Orthorhombic AuFeSe2 from first principles

The starting structure is that of CuSe (Cmcm), with Cu replaced by equal parts of Au and Fe in one ordered arrangement.

We optimised the atoms and lattice with plane-wave PBEsol in VASP, keeping the symmetry. We then ran RPBE (GPAW) on the result. For comparison we relaxed it with the machine-learned potential SevenNet-0.

Computing times, on virtual CPUs of a shared server
Method | k-points | One run
PBEsol (VASP) | 2×9×9 | not given
RPBE (GPAW) | 2×9×9 | 6.3 min on 8 CPUs
HSE06 (VASP) | 1×5×5 | not given
SevenNet-0 | n/a | under 1 s on 1 CPU
One run is the wall time to compute the 12-atom cell from scratch, at fixed geometry with those k-points, plus any analysis of its bands, orbitals and charges, which differs between methods.

A machine-learned potential finds that this structure, once disturbed, distorts and gains at least 31 meV per atom. The density of states is a broadened average over interpolated bands, and can be 20% or more from the value at the Fermi level itself. The spins were started parallel, and another order may lie lower.

Orthorhombic, Amm2 (No. 38), with a = 17.138 Å, b = 4.086 Å, c = 7.404 Å
Fe 4c (0.3753, 0, 0.361), 2b (1/2, 0, 0.525)
Se 2b (1/2, 0, 0.201), 2a (0, 0, 0.787), 4c (0.3386, 0, 0.019), 4c (0.1942, 0, 0.980)
Au 4c (0.1483, 0, 0.653), 2a (0, 0, 0.462)

Property | PBEsol | SevenNet-0 | RPBE
Formation energy (eV/atom) | 0.157 | 0.085 | n/a
Spin moment per atom (μB) | 0.78 | n/a | 0.80
Volume per atom (Å³) | 21.60 | 22.53 | n/a
Density of states within 0.4 eV of E_F (states/eV per atom) | 0.60 | n/a | 0.55

It has no band gap in PBEsol, and the states at the Fermi level are mainly Fe d. In Quantum ESPRESSO, PBEsol converged to another spin state.

At 0 K, SevenNet-0 finds it unstable, with imaginary vibration at the zone centre (down to 67i cm⁻¹). In PBEsol it is unstable against its elements.